Relaxed structures: Ag3In

In Ag3In, one In atom in 8 was replaced by Mn, Ga or Hg. All runs used one cell of 32 atoms, in which the atoms and the lattice relaxed.

Mn substituting for In in Ag3In (Pm-3m), 1 in 8, spin-polarized, relaxed in r2SCAN (our DFT code):
{"group": "Pm-3m", "cell": {"a": 8.346}, "sites": [["Ag", "12i", 0, 0.2471, 0.2471], ["Ag", "12j", 0.2497, 0.2497, 0.5], ["In", "1b", 0.5, 0.5, 0.5], ["In", "3c", 0, 0.5, 0.5], ["In", "3d", 0, 0, 0.5], ["Mn", "1a", 0, 0, 0]]}

Mn substituting for In in Ag3In (Pm-3m), 1 in 8, spin-polarized, relaxed in PBEsol (our DFT code):
{"group": "Pm-3m", "cell": {"a": 8.25}, "sites": [["Ag", "12i", 0, 0.2467, 0.2467], ["Ag", "12j", 0.2495, 0.2495, 0.5], ["In", "1b", 0.5, 0.5, 0.5], ["In", "3c", 0, 0.5, 0.5], ["In", "3d", 0, 0, 0.5], ["Mn", "1a", 0, 0, 0]]}

Mn substituting for In in Ag3In (Pm-3m), 1 in 8, spin-polarized, relaxed in HSE06 (our DFT code):
{"group": "Pm-3m", "cell": {"a": 8.403}, "sites": [["Ag", "12i", 0, 0.2481, 0.2481], ["Ag", "12j", 0.2498, 0.2498, 0.5], ["In", "1b", 0.5, 0.5, 0.5], ["In", "3c", 0, 0.5, 0.5], ["In", "3d", 0, 0, 0.5], ["Mn", "1a", 0, 0, 0]]}

Ga substituting for In in Ag3In (Pm-3m), 1 in 8, relaxed in r2SCAN (our DFT code):
{"group": "Pm-3m", "cell": {"a": 8.344}, "sites": [["Ag", "12i", 0, 0.2468, 0.2468], ["Ag", "12j", 0.2494, 0.2494, 0.5], ["Ga", "1a", 0, 0, 0], ["In", "1b", 0.5, 0.5, 0.5], ["In", "3c", 0, 0.5, 0.5], ["In", "3d", 0, 0, 0.5]]}

Ga substituting for In in Ag3In (Pm-3m), 1 in 8, relaxed in PBEsol (our DFT code):
{"group": "Pm-3m", "cell": {"a": 8.252}, "sites": [["Ag", "12i", 0, 0.2468, 0.2468], ["Ag", "12j", 0.2494, 0.2494, 0.5], ["Ga", "1a", 0, 0, 0], ["In", "1b", 0.5, 0.5, 0.5], ["In", "3c", 0, 0.5, 0.5], ["In", "3d", 0, 0, 0.5]]}

Ga substituting for In in Ag3In (Pm-3m), 1 in 8, relaxed in BEEF-vdW (VASP):
{"group": "Pm-3m", "cell": {"a": 8.568}, "sites": [["Ag", "12i", 0, 0.2471, 0.2471], ["Ag", "12j", 0.2493, 0.2493, 0.5], ["Ga", "1a", 0, 0, 0], ["In", "1b", 0.5, 0.5, 0.5], ["In", "3c", 0, 0.5, 0.5], ["In", "3d", 0, 0, 0.5]]}

Ga substituting for In in Ag3In (Pm-3m), 1 in 8, relaxed in HSE06 (our DFT code):
{"group": "Pm-3m", "cell": {"a": 8.394}, "sites": [["Ag", "12i", 0, 0.2469, 0.2469], ["Ag", "12j", 0.2494, 0.2494, 0.5], ["Ga", "1a", 0, 0, 0], ["In", "1b", 0.5, 0.5, 0.5], ["In", "3c", 0, 0.5, 0.5], ["In", "3d", 0, 0, 0.5]]}

Hg substituting for In in Ag3In (Pm-3m), 1 in 8, relaxed in r2SCAN (our DFT code):
{"group": "Pm-3m", "cell": {"a": 8.371}, "sites": [["Ag", "12i", 0, 0.2505, 0.2505], ["Ag", "12j", 0.2502, 0.2502, 0.5], ["Hg", "1a", 0, 0, 0], ["In", "1b", 0.5, 0.5, 0.5], ["In", "3c", 0, 0.5, 0.5], ["In", "3d", 0, 0, 0.5]]}

Hg substituting for In in Ag3In (Pm-3m), 1 in 8, relaxed in PBEsol (our DFT code):
{"group": "Pm-3m", "cell": {"a": 8.276}, "sites": [["Ag", "12i", 0, 0.2502, 0.2502], ["Ag", "12j", 0.2501, 0.2501, 0.5], ["Hg", "1a", 0, 0, 0], ["In", "1b", 0.5, 0.5, 0.5], ["In", "3c", 0, 0.5, 0.5], ["In", "3d", 0, 0, 0.5]]}

Hg substituting for In in Ag3In (Pm-3m), 1 in 8, relaxed in BEEF-vdW (VASP):
{"group": "Pm-3m", "cell": {"a": 8.585}, "sites": [["Ag", "12i", 0, 0.2508, 0.2508], ["Ag", "12j", 0.2502, 0.2502, 0.5], ["Hg", "1a", 0, 0, 0], ["In", "1b", 0.5, 0.5, 0.5], ["In", "3c", 0, 0.5, 0.5], ["In", "3d", 0, 0, 0.5]]}

Hg substituting for In in Ag3In (Pm-3m), 1 in 8, relaxed in HSE06 (our DFT code):
{"group": "Pm-3m", "cell": {"a": 8.422}, "sites": [["Ag", "12i", 0, 0.2503, 0.2503], ["Ag", "12j", 0.2501, 0.2501, 0.5], ["Hg", "1a", 0, 0, 0], ["In", "1b", 0.5, 0.5, 0.5], ["In", "3c", 0, 0.5, 0.5], ["In", "3d", 0, 0, 0.5]]}
